BeHg4Se3TeS (C2)

BeHg4Se3TeS was modelled from BeZn4Se3Te2 (Imm2; itself made from ZnSe by substitution) by replacing Zn by Hg, then replacing 50% of the Te by S in an ordered pattern.

Method
r2SCAN: meta-GGA DFT (VASP), gave the structure
HSE06: hybrid DFT (VASP), at the r2SCAN geometry
PBEsol: plane-wave DFT (Quantum ESPRESSO), relaxed for itself

Computing times, on virtual CPUs of a shared Intel Xeon server
Method | k-points | One run
r2SCAN (VASP) | 4×4×4 | not given
r2SCAN (GPAW) | 4×4×4 | 16 min on 8 CPUs
PBEsol (Quantum ESPRESSO) | 4×4×4 | not given
OFR2 (VASP) | 4×4×4 | not given
B1WC (VASP) | 2×2×2 | not given
HSE06 (VASP) | 2×2×2 | not given
One run is the wall time to compute the 20-atom cell from scratch, at fixed geometry with those k-points, plus any analysis of its bands, orbitals and charges, which differs between methods.

Spin-orbit coupling is left out of the properties listed below, though the crystal holds Hg and Te. The formation energy's elemental references include the S8 molecule.

Properties
Property | r2SCAN | HSE06 | PBEsol
Band gap (eV) | 0.00 | 0.47 | 0.00
Formation energy (eV/atom) | −0.294 | n/a | −0.234
Volume per atom (Å³) | 27.14 | n/a | 26.45

It has no band gap in r2SCAN. In GPAW, r2SCAN gives a band gap of 0.09 eV.

Stability
At 0 K, the machine-learned potential PET-OMAD-S finds a vibration that is very soft or unstable.

Structure
The crystal is monoclinic, C2 (No. 5), with a = 5.902 Å, b = 31.004 Å, c = 5.932 Å, β = 90.2°. Its sites are Be 4c (0.276, 0.6485, 0.217); Hg 4c (0.233, 0.2399, 0.250), 4c (0.240, 0.3482, 0.711), 4c (0.260, 0.4542, 0.214), 4c (0.270, 0.0599, 0.277); Se 2b (0, 0.9041, 1/2), 2a (0, 0.3981, 0), 2b (0, 0.5014, 1/2), 2a (0, 0.0121, 0), 2b (0, 0.1140, 1/2), 2a (0, 0.6125, 0); S 2b (0, 0.2925, 1/2), 2a (0, 0.1834, 0); Te 2a (0, 0.7961, 0), 2b (0, 0.6845, 1/2).